Relaxed structures: ThCo2Si2

Films of ThCo2Si2 with (100) faces were cut to different thicknesses. Each has the bulk's composition, and bare surfaces. Indices refer to the conventional cell of the ordered crystal (I4/mmm). The in-plane lattice was held at the bulk's, and all atoms relaxed.

The (100) surface of ThCo2Si2 (I4/mmm), 4.0 Å film, spin-polarized, relaxed in PBEsol:
10
Lattice="9.5814 0 0 0 3.988 0 0 0 14.9954" pbc="T T F"
Si 1.407 1.994 6.173
Si 8.175 1.994 6.173
Co 2.164 0 6.824
Co 7.417 0 6.824
Th 4.791 1.994 7.043
Th 0 0 7.952
Co 2.626 1.994 8.171
Co 6.955 1.994 8.171
Si 3.384 0 8.823
Si 6.197 0 8.823

The (100) surface of ThCo2Si2 (I4/mmm), 6.0 Å film, spin-polarized, relaxed in PBEsol:
15
Lattice="9.5814 0 0 0 3.988 0 0 0 16.9908" pbc="T T F"
Si 1.422 1.994 6.446
Si 8.159 1.994 6.446
Th 4.791 1.994 6.48
Co 2.404 0 6.695
Co 7.177 0 6.695
Th 0 0 8.495
Si 3.583 0 8.495
Si 5.998 0 8.495
Co 2.498 1.994 8.495
Co 7.084 1.994 8.495
Co 2.404 0 10.296
Co 7.177 0 10.296
Si 1.422 1.994 10.545
Th 4.791 1.994 10.51
Si 8.159 1.994 10.545

The (100) surface of ThCo2Si2 (I4/mmm), 8.0 Å film, spin-polarized, relaxed in PBEsol:
20
Lattice="9.5814 0 0 0 3.988 0 0 0 18.9862" pbc="T T F"
Si 1.627 1.994 6.393
Si 7.954 1.994 6.393
Th 4.791 1.994 6.526
Co 2.572 0 6.769
Co 7.009 0 6.769
Th 0 0 8.168
Co 2.52 1.994 8.526
Co 7.061 1.994 8.526
Si 3.593 0 8.698
Si 5.988 0 8.698
Si 1.197 1.994 10.288
Si 8.384 1.994 10.288
Co 2.271 0 10.46
Co 7.311 0 10.46
Th 4.791 1.994 10.818
Co 2.219 1.994 12.217
Co 7.363 1.994 12.217
Th 0 0 12.46
Si 3.164 0 12.593
Si 6.418 0 12.593
